Relaxed structures: Sb2S3

In Sb2S3, every Sb atom was replaced by P or Lu. Each began in the structure of Sb2S3, and the atoms and the lattice relaxed within its symmetry.

Sb2S3 (Pnma), relaxed in rev-vdW-DF2 (VASP):
{"group": "Pnma", "cell": {"a": 11.335, "b": 3.869, "c": 11.038}, "sites": [["S", "4c", 0.0501, 0.25, 0.6268], ["S", "4c", 0.1249, 0.75, 0.0586], ["S", "4c", 0.21, 0.25, 0.3066], ["Sb", "4c", 0.0228, 0.25, 0.1733], ["Sb", "4c", 0.1525, 0.75, 0.465]]}

Lu2S3 (Pnma), relaxed in rev-vdW-DF2 (VASP):
{"group": "Pnma", "cell": {"a": 10.391, "b": 3.758, "c": 10.27}, "sites": [["Lu", "4c", 0.0121, 0.75, 0.8126], ["Lu", "4c", 0.193, 0.75, 0.4976], ["S", "4c", 0.0454, 0.25, 0.626], ["S", "4c", 0.1185, 0.75, 0.0558], ["S", "4c", 0.2262, 0.25, 0.3051]]}

Lu2S3 (Pnma), held on the lattice of Sb2S3, relaxed in rev-vdW-DF2 (VASP):
{"group": "Pnma", "cell": {"a": 11.335, "b": 3.869, "c": 11.037}, "sites": [["Lu", "4c", 0.0091, 0.25, 0.1852], ["Lu", "4c", 0.176, 0.75, 0.4855], ["S", "4c", 0.049, 0.25, 0.6326], ["S", "4c", 0.1186, 0.75, 0.0525], ["S", "4c", 0.2118, 0.25, 0.3203]]}
